Relaxed structures: Hg4Se3S

Biaxial strain was applied to Hg4Se3S in the (001) plane. Positive strain is tensile. The atoms and the rest of the lattice relaxed, so that the only stress is the imposed one.

Hg4Se3S (P-43m), relaxed in PBE+D3(BJ) (CP2K):
{"group": "P-43m", "cell": {"a": 6.133}, "sites": [["Hg", "4e", 0.2437, 0.2437, 0.2437], ["S", "1a", 0, 0, 0], ["Se", "3c", 0, 0.5, 0.5]]}

Hg4Se3S (P-43m), -2.4% biaxial strain in the (001) plane, relaxed in PBEsol (VASP):
{"group": "P-42m", "cell": {"a": 5.935, "c": 6.299}, "sites": [["Hg", "4n", 0.2565, 0.2565, 0.7439], ["S", "1b", 0.5, 0.5, 0.5], ["Se", "1c", 0, 0, 0.5], ["Se", "2e", 0, 0.5, 0]]}

Hg4Se3S (P-43m), -2.4% biaxial strain in the (001) plane, relaxed in PBE+D3(BJ) (CP2K):
{"group": "P-42m", "cell": {"a": 5.985, "c": 6.358}, "sites": [["Hg", "4n", 0.2565, 0.2565, 0.744], ["S", "1b", 0.5, 0.5, 0.5], ["Se", "1c", 0, 0, 0.5], ["Se", "2e", 0, 0.5, 0]]}

Hg4Se3S (P-43m), -1.2% biaxial strain in the (001) plane, relaxed in PBEsol (VASP):
{"group": "P-42m", "cell": {"a": 6.008, "c": 6.191}, "sites": [["Hg", "4n", 0.2564, 0.2564, 0.7438], ["S", "1b", 0.5, 0.5, 0.5], ["Se", "1c", 0, 0, 0.5], ["Se", "2e", 0, 0.5, 0]]}

Hg4Se3S (P-43m), -1.2% biaxial strain in the (001) plane, relaxed in PBE+D3(BJ) (CP2K):
{"group": "P-42m", "cell": {"a": 6.059, "c": 6.248}, "sites": [["Hg", "4n", 0.2564, 0.2564, 0.7438], ["S", "1b", 0.5, 0.5, 0.5], ["Se", "1c", 0, 0, 0.5], ["Se", "2e", 0, 0.5, 0]]}

Hg4Se3S (P-43m), +1.2% biaxial strain in the (001) plane, relaxed in PBEsol (VASP):
{"group": "P-42m", "cell": {"a": 6.154, "c": 5.968}, "sites": [["Hg", "4n", 0.2562, 0.2562, 0.7436], ["S", "1b", 0.5, 0.5, 0.5], ["Se", "1c", 0, 0, 0.5], ["Se", "2e", 0, 0.5, 0]]}

Hg4Se3S (P-43m), +1.2% biaxial strain in the (001) plane, relaxed in PBE+D3(BJ) (CP2K):
{"group": "P-42m", "cell": {"a": 6.206, "c": 6.014}, "sites": [["Hg", "4n", 0.2562, 0.2562, 0.7436], ["S", "1b", 0.5, 0.5, 0.5], ["Se", "1c", 0, 0, 0.5], ["Se", "2e", 0, 0.5, 0]]}

Hg4Se3S (P-43m), +2.4% biaxial strain in the (001) plane, relaxed in PBEsol (VASP):
{"group": "P-42m", "cell": {"a": 6.227, "c": 5.855}, "sites": [["Hg", "4n", 0.2561, 0.2561, 0.7435], ["S", "1b", 0.5, 0.5, 0.5], ["Se", "1c", 0, 0, 0.5], ["Se", "2e", 0, 0.5, 0]]}

Hg4Se3S (P-43m), +2.4% biaxial strain in the (001) plane, relaxed in PBE+D3(BJ) (CP2K):
{"group": "P-42m", "cell": {"a": 6.28, "c": 5.895}, "sites": [["Hg", "4n", 0.2561, 0.2561, 0.7434], ["S", "1b", 0.5, 0.5, 0.5], ["Se", "1c", 0, 0, 0.5], ["Se", "2e", 0, 0.5, 0]]}

Hg4Se3S (P-43m), +2.4% biaxial strain in the (001) plane, other dimensions held, relaxed in PBEsol (VASP):
{"group": "P-42m", "cell": {"a": 6.227, "c": 6.081}, "sites": [["Hg", "4n", 0.256, 0.256, 0.7439], ["S", "1b", 0.5, 0.5, 0.5], ["Se", "1c", 0, 0, 0.5], ["Se", "2e", 0, 0.5, 0]]}

Hg4Se3S (P-43m), +2.4% biaxial strain in the (001) plane, other dimensions held, relaxed in PBE+D3(BJ) (CP2K):
{"group": "P-42m", "cell": {"a": 6.28, "c": 6.132}, "sites": [["Hg", "4n", 0.2561, 0.2561, 0.7438], ["S", "1b", 0.5, 0.5, 0.5], ["Se", "1c", 0, 0, 0.5], ["Se", "2e", 0, 0.5, 0]]}
